Crystal record: Ba2IrCrO6 (Fm-3m)

The starting structure is that of Sr2FeOsO6 (I4/mmm), with Fe replaced by Cr, Sr replaced by Ba, and Os replaced by Ir.

VASP relaxed the atoms and the lattice in PBE+U, with PBE PAW potentials (O, Cr_pv, Ba_sv_GW, Ir), a 520 eV cutoff, Gaussian smearing of 0.05 eV, U = 3.7 eV on Cr d and 6×6×6 k-points along the computed cell's own vectors. r2SCAN was run once at that geometry, with no U, from the same starting spins. Its potential for Cr has the 3p shell in the core. The spins are collinear and spin–orbit coupling is left out, so no moment has an orbital part. An atom's moment is the part within a sphere round it, so the atoms' moments needn't add up to the cell's. In a test, such moments on V to Ni lay typically 0.2 to 0.4 μB from measured ordered moments. In a test, a search of spin orders like the one below ended with antiparallel spins for three in four known antiferromagnets, and with parallel ones for seven in eight ferromagnets.

Computing times, on virtual CPUs of a shared Intel Xeon server
Method | k-points | Work | Runs | Total CPU time
PBE+U (VASP) | 6×6×6 | 1 cell of 10 atoms, relaxed | 8 | 82 min
r2SCAN (VASP) | 6×6×6 | 1 cell of 10 atoms, fixed geometry | 1 | 6.4 min
A total includes any relaxation, mostly from another method's geometry, and further runs for band edges, spin states, other properties or references, whose cells and meshes can differ.

In a metal, r2SCAN tends to overstate moments. The PBE+U formation energy is against the pure elements, each relaxed by the same method but with no U on Cr. It includes the fitted corrections of Wang et al. (2021) that the Materials Project uses: −0.687 eV for each O and −1.999 eV for each Cr. In a test on known compounds, such values lay typically 0.05 eV per atom from measured enthalpies, and over 0.18 in one case of ten. It doesn't show whether the crystal is stable against other compounds.

Net spin moment of the 10-atom cell: PBE+U gives 1.00 μB, r2SCAN gives 1.00 μB
Formation energy: PBE+U gives −2.331 eV/atom
Volume: PBE+U gives 13.15 Å³ per atom

In PBE+U the state given has antiparallel spins that don't cancel, and no gap or one of under 0.1 eV. Its spins started with sizes of 4 μB on Cr and 1 μB on Ir. The crystal was first relaxed from a start with parallel spins, and two other patterns of signs were then tried at that geometry. The lower lay 79 meV per atom of Cr or Ir below the first state, so it was relaxed in its turn and is the one given. The first had parallel spins, with a net moment of 3.76 μB for this cell. An order that wasn't tried may lie lower. The relaxation kept the symmetry of the atoms and their starting spins. Any distortions of under 0.02 Å were then averaged out. The crystal started in the space group I4/mmm and ended in Fm-3m. That change may belong to this one state at 0 K, and need not be seen in a sample.

The crystal is cubic, Fm-3m (No. 225), with a = 8.072 Å. These and the sites are of the conventional cell, and the computed one has 10 atoms.

Element | Site | Position | Spin moment in PBE+U (μB) | Spin moment in r2SCAN (μB)
O | 24e | 0, 0, 0.2519 | −0.12 | −0.10
Cr | 4a | 0, 0, 0 | 2.79 | 2.64
Ba | 8c | 1/4, 1/4, 1/4 | −0.01 | −0.01
Ir | 4b | 0, 0, 1/2 | −0.98 | −0.96